Ti2Rh4SiGe (Cmmm)

This crystal was derived from TiRh2Si (I4/mmm) by replacing 50% of the Si by Ge in an ordered pattern.

How was it computed?
The geometry is from r2SCAN (our DFT code, 500 eV cutoff) under symmetry constraints. Values from the hybrid HSE06 (our DFT code), PBEsol (our DFT code) and the machine-learned potential SevenNet-0 follow a separate relaxation.

Computing times, on virtual CPUs of a shared AMD EPYC server
Method | k-points | One run
r2SCAN (our DFT code) | 8×8×6 | 62 s on 1 CPU
r2SCAN (VASP) | 8×8×6 | not given
PBEsol (our DFT code) | 8×8×6 | 41 s on 1 CPU
OFR2 (VASP) | 8×8×6 | not given
r2SCAN+SOC (our DFT code) | 8×8×6 | 58 s on 2 CPUs
HSE06 (our DFT code) | 7×7×5 | 44 s on 4 CPUs
HISS (our DFT code) | 7×7×5 | 43 s on 4 CPUs
SevenNet-0 | n/a | under 1 s on 1 CPU
One run is the wall time to compute the 8-atom cell from scratch, at fixed geometry with those k-points, plus any analysis of its bands, orbitals and charges, which differs between methods.

HSE06 tends to make a metal's bands too wide and its moments too large, so a GGA is often nearer to measurement. The density of states is a broadened average over interpolated bands, and can be 20% or more from the value at the Fermi level itself.

Where are the atoms?
The crystal is orthorhombic (Cmmm). Its primitive cell in POSCAR format:
Ti2Rh4SiGe
1.0
1.9727 1.9727 -3.5521
1.9727 1.9727 3.5521
3.9487 -3.9487 0
Ge Si Ti Rh
1 1 2 4
Direct
0.5 0.5 0
0 0 0.5
0 0 0
0.5 0.5 0.5
0 0.5 0.7467
0.5 0 0.2533
0 0.5 0.2533
0.5 0 0.7467

What does the calculation predict?
Property | Method and value
Formation energy (eV/atom) | r2SCAN gives −0.892, HSE06 gives −1.091, PBEsol gives −0.882, SevenNet-0 gives −0.856
Volume per atom (Å³) | r2SCAN gives 13.83, HSE06 gives 13.68, PBEsol gives 13.64, SevenNet-0 gives 14.26
Bulk modulus (GPa) | HSE06 gives 240, PBEsol gives 234
Density of states within 0.4 eV of E_F (states/eV per atom) | r2SCAN gives 0.47, HSE06 gives 0.19, PBEsol gives 0.53
Shear modulus (GPa) | HSE06 gives 92, PBEsol gives 74
Debye temperature from elasticity (K) | HSE06 gives 442, PBEsol gives 398

It has no band gap in r2SCAN, and the states at the Fermi level are mainly Rh d and Ti d. It has none in HSE06 or HISS either.

What is known of its stability?
At 0 K, r2SCAN finds a vibration that is very soft or unstable, though PBEsol finds no imaginary vibration at the zone centre.